Relaxed structures: In5AlNP5

One point defect at a time was put into In5AlNP5: P vacancy (site 3 of 5); In vacancy (site 1 of 5). The perfect cell has 24 atoms. Its lattice was held, and the atoms relaxed.

In5AlNP5 (Cm), relaxed in r2SCAN+D4 (our DFT code):
{"group": "Cm", "cell": {"a": 20.849, "b": 3.995, "c": 6.941, "beta": 109.39}, "sites": [["Al", "2a", 0.1653, 0, 0.5031], ["In", "2a", 0.0071, 0.5, 0.5382], ["In", "2a", 0.0102, 0, 0.9816], ["In", "2a", 0.1537, 0.5, 0.9857], ["In", "2a", 0.3272, 0.5, 0.4916], ["In", "2a", 0.3349, 0, 0.0011], ["N", "2a", 0.0423, 0.5, 0.8752], ["P", "2a", 0.047, 0, 0.3803], ["P", "2a", 0.1992, 0.5, 0.3769], ["P", "2a", 0.2043, 0, 0.862], ["P", "2a", 0.378, 0, 0.3823], ["P", "2a", 0.3808, 0.5, 0.872]]}

In5AlNP5 (Cm), relaxed in LDA (CP2K):
{"group": "Cm", "cell": {"a": 20.696, "b": 3.966, "c": 6.893, "beta": 109.4}, "sites": [["Al", "2a", 0.1654, 0, 0.5032], ["In", "2a", 0.0071, 0.5, 0.5379], ["In", "2a", 0.0101, 0, 0.9816], ["In", "2a", 0.1539, 0.5, 0.9858], ["In", "2a", 0.3271, 0.5, 0.4911], ["In", "2a", 0.335, 0, 0.0016], ["N", "2a", 0.0422, 0.5, 0.8754], ["P", "2a", 0.0469, 0, 0.3802], ["P", "2a", 0.1991, 0.5, 0.3766], ["P", "2a", 0.2045, 0, 0.8623], ["P", "2a", 0.3781, 0, 0.3827], ["P", "2a", 0.3806, 0.5, 0.8715]]}

A neutral P vacancy (site 3 of 5) in In5AlNP5 (Cm), 24-atom cell, relaxed in r2SCAN (our DFT code):
23
Lattice="-0.0003 8.0184 -0.0001 2.3177 4.0092 -6.5645 -10.4585 -2.0042 -0.01" pbc="T T T"
In -1.125 10.046 -6.562
In -7.715 10.037 -6.481
P -4.915 3.994 -4.129
P -1.169 5.976 -4.111
P -4.838 7.989 -4.124
P -1.094 2.034 -4.049
P -8.101 6.029 -4.025
Al -6.001 1.958 -3.479
In -2.491 3.984 -3.326
Al -5.884 6.007 -3.27
In -2.376 8.028 -3.274
In -9.206 0.176 -2.985
In -9.311 3.949 -2.977
P -5.888 1.99 -1.087
P -5.853 6.015 -0.912
N -9.261 0.059 -0.797
N -9.265 3.959 -0.802
P -2.209 4.015 -0.833
P -2.082 8.014 -0.764
In -7.183 0.027 -0.128
In -10.204 2.001 -0.103
In -3.473 1.98 -0.081
In -7.174 3.972 -0.137

A neutral P vacancy (site 3 of 5) in In5AlNP5 (Cm), 24-atom cell, relaxed in PBEsol (our DFT code) (doubtful: it relaxed to a cell whose proportions differ from the given one's by over 8%):
23
Lattice="-0.0004 7.9864 0 2.308 3.9931 -6.5393 -10.4122 -1.996 -0.0089" pbc="T T T"
In -7.674 9.999 -6.453
In -1.113 10.01 -6.534
P -4.903 3.962 -4.11
P -1.173 5.95 -4.095
P -4.815 7.962 -4.11
P -1.074 2.033 -4.028
P -8.064 6.006 -4.015
Al -6.039 1.938 -3.488
In -2.49 3.962 -3.31
Al -5.845 5.981 -3.255
In -2.365 8.005 -3.261
In -9.148 0.169 -2.97
In -9.281 3.958 -2.961
P -5.86 1.98 -1.095
P -5.821 5.991 -0.898
N -9.217 0.054 -0.788
N -9.224 3.949 -0.793
P -2.196 3.999 -0.827
P -2.063 7.984 -0.759
In -7.142 0.031 -0.12
In -10.153 1.992 -0.106
In -3.462 1.971 -0.084
In -7.133 3.95 -0.135

A neutral P vacancy (site 3 of 5) in In5AlNP5 (Cm), 24-atom cell, relaxed in r2SCAN+D4 (our DFT code):
23
Lattice="0 7.9908 0 2.3104 3.9954 -6.5452 -10.4246 -1.9977 -0.0098" pbc="T T T"
In -7.687 10.004 -6.461
In -1.117 10.013 -6.542
P -4.906 3.975 -4.116
P -1.167 5.954 -4.101
P -4.82 7.963 -4.111
P -1.083 2.031 -4.036
P -8.077 6.008 -4.01
Al -6.009 1.946 -3.481
In -2.489 3.968 -3.316
Al -5.861 5.986 -3.26
In -2.365 8.004 -3.264
In -9.167 0.184 -2.977
In -9.281 3.93 -2.968
P -5.87 1.982 -1.093
P -5.83 5.994 -0.907
N -9.231 0.058 -0.792
N -9.235 3.947 -0.795
P -2.199 4.001 -0.83
P -2.069 7.988 -0.76
In -7.156 0.028 -0.125
In -10.169 1.993 -0.098
In -3.466 1.973 -0.084
In -7.146 3.955 -0.135

A neutral P vacancy (site 3 of 5) in In5AlNP5 (Cm), 24-atom cell, relaxed in LDA (CP2K):
23
Lattice="0 7.9321 0 2.2945 3.9661 -6.4994 -10.3479 -1.983 -0.008" pbc="T T T"
In -1.11 9.94 -6.493
In -7.633 9.929 -6.447
P -4.875 3.935 -4.079
P -1.16 5.909 -4.067
P -4.787 7.911 -4.076
P -1.065 2.02 -4.004
P -8.01 5.964 -3.987
Al -5.997 1.928 -3.448
In -2.474 3.935 -3.291
Al -5.809 5.941 -3.234
In -2.346 7.951 -3.242
In -9.085 0.178 -2.963
In -9.204 3.902 -2.957
P -5.825 1.967 -1.076
P -5.787 5.95 -0.895
N -9.162 0.053 -0.787
N -9.168 3.924 -0.79
P -2.184 3.972 -0.823
P -2.059 7.93 -0.756
In -7.097 0.029 -0.112
In -10.094 1.98 -0.099
In -3.442 1.96 -0.077
In -7.089 3.926 -0.124

A neutral In vacancy (site 1 of 5) in In5AlNP5 (Cm), 24-atom cell, spin-polarized, relaxed in r2SCAN (our DFT code):
23
Lattice="-0.0003 8.0184 -0.0001 2.3177 4.0092 -6.5645 -10.4585 -2.0042 -0.01" pbc="T T T"
In -1.19 6.103 -6.553
In -1.089 9.926 -6.551
P -8.1 6.014 -4.165
P -8.096 2.013 -4.06
P -4.848 4 -4.077
P -4.886 8.028 -4.109
P -1.171 2.022 -4.03
P -1.201 5.991 -4.029
Al -5.897 2.01 -3.275
Al -5.914 6.007 -3.319
In -2.482 8.024 -3.294
In -9.262 -0.042 -3.088
In -2.472 3.999 -3.136
In -9.29 4.06 -3.108
N -9.078 -0.408 -0.977
N -9.122 4.433 -0.995
P -5.915 2.011 -0.915
P -5.781 5.999 -0.95
P -2.272 0.019 -0.789
P -1.968 3.974 -0.665
In -7.149 -0.053 -0.083
In -7.199 4.055 -0.111
In -10.278 6.037 -0.102

A neutral In vacancy (site 1 of 5) in In5AlNP5 (Cm), 24-atom cell, spin-polarized, relaxed in PBEsol (our DFT code) (doubtful: it relaxed to a cell whose proportions differ from the given one's by over 8%):
23
Lattice="-0.0004 7.9864 0 2.308 3.9931 -6.5393 -10.4122 -1.996 -0.0089" pbc="T T T"
In -1.178 6.079 -6.513
In -1.088 9.88 -6.531
P -8.106 5.988 -4.242
P -8.07 2.008 -4.054
P -4.812 3.985 -4.061
P -4.869 7.996 -4.107
P -1.164 2.015 -4.005
P -1.194 5.967 -3.991
Al -5.871 2.004 -3.26
Al -5.921 5.981 -3.341
In -2.483 7.992 -3.273
In -9.209 -0.051 -3.055
In -2.451 3.98 -3.086
In -9.238 4.053 -3.07
N -9.046 -0.378 -0.966
N -9.095 4.395 -0.985
P -5.748 5.974 -0.962
P -5.875 2.007 -0.9
P -2.254 0.019 -0.776
P -1.905 3.955 -0.604
In -7.134 -0.057 -0.095
In -7.192 4.044 -0.129
In -10.204 6.013 -0.121

A neutral In vacancy (site 1 of 5) in In5AlNP5 (Cm), 24-atom cell, spin-polarized, relaxed in r2SCAN+D4 (our DFT code):
23
Lattice="0 7.9908 0 2.3104 3.9954 -6.5452 -10.4246 -1.9977 -0.0098" pbc="T T T"
In -1.18 6.088 -6.533
In -1.083 9.885 -6.534
P -8.08 5.992 -4.179
P -4.83 3.986 -4.063
P -4.873 7.999 -4.098
P -8.073 2.006 -4.046
P -1.168 2.015 -4.019
P -1.198 5.97 -4.016
Al -5.878 2.004 -3.264
Al -5.902 5.985 -3.316
In -2.478 7.997 -3.283
In -9.231 -0.047 -3.079
In -2.461 3.984 -3.119
In -9.26 4.05 -3.098
N -9.05 -0.402 -0.971
N -9.099 4.414 -0.989
P -5.762 5.975 -0.951
P -5.89 2.005 -0.911
P -2.267 0.019 -0.786
P -1.935 3.961 -0.653
In -7.124 -0.052 -0.08
In -7.18 4.038 -0.11
In -10.247 6.017 -0.097
